Relaxed structures: HfZr3O8

In HfZr3O8, one Zr atom in 12 (site 1 of 2) was replaced by Sc, Y or Nb. All runs used one cell of 48 atoms, in which the atoms and the lattice relaxed.

HfZr3O8 (P-4m2), relaxed in PBE:
{"group": "P-4m2", "cell": {"a": 3.617, "c": 10.556}, "sites": [["Hf", "1c", 0.5, 0.5, 0.5], ["O", "2g", 0, 0.5, 0.1537], ["O", "2g", 0, 0.5, 0.4042], ["O", "2g", 0, 0.5, 0.6529], ["O", "2g", 0, 0.5, 0.9034], ["Zr", "1b", 0.5, 0.5, 0], ["Zr", "2e", 0, 0, 0.2503]]}

Nb substituting for Zr (site 1 of 2) in HfZr3O8 (P-4m2), 1 in 12, spin-polarized, relaxed in PBE:
{"group": "Imm2", "cell": {"a": 7.227, "b": 7.232, "c": 21.078}, "sites": [["Hf", "8e", 0.2497, 0.2507, 0.2499], ["Nb", "2a", 0, 0, 0.6257], ["O", "4c", 0.2372, 0.5, 0.2019], ["O", "4c", 0.2378, 0.5, 0.7018], ["O", "4c", 0.2404, 0, 0.5781], ["O", "4c", 0.2438, 0, 0.0763], ["O", "4c", 0.2483, 0, 0.9513], ["O", "4c", 0.2485, 0, 0.452], ["O", "4c", 0.2492, 0.5, 0.3261], ["O", "4c", 0.2493, 0.5, 0.8264], ["O", "4d", 0, 0.2415, 0.6723], ["O", "4d", 0, 0.2447, 0.1741], ["O", "4d", 0, 0.2476, 0.2982], ["O", "4d", 0, 0.2478, 0.7975], ["O", "4d", 0, 0.2503, 0.9231], ["O", "4d", 0, 0.2503, 0.4235], ["O", "4d", 0, 0.2637, 0.0487], ["O", "4d", 0, 0.2647, 0.5484], ["Zr", "2a", 0, 0, 0.1254], ["Zr", "2a", 0, 0, 0.3748], ["Zr", "2a", 0, 0, 0.8747], ["Zr", "2b", 0, 0.5, 0.1258], ["Zr", "2b", 0, 0.5, 0.375], ["Zr", "2b", 0, 0.5, 0.624], ["Zr", "2b", 0, 0.5, 0.875], ["Zr", "8e", 0.2493, 0.2502, 0.5001]]}
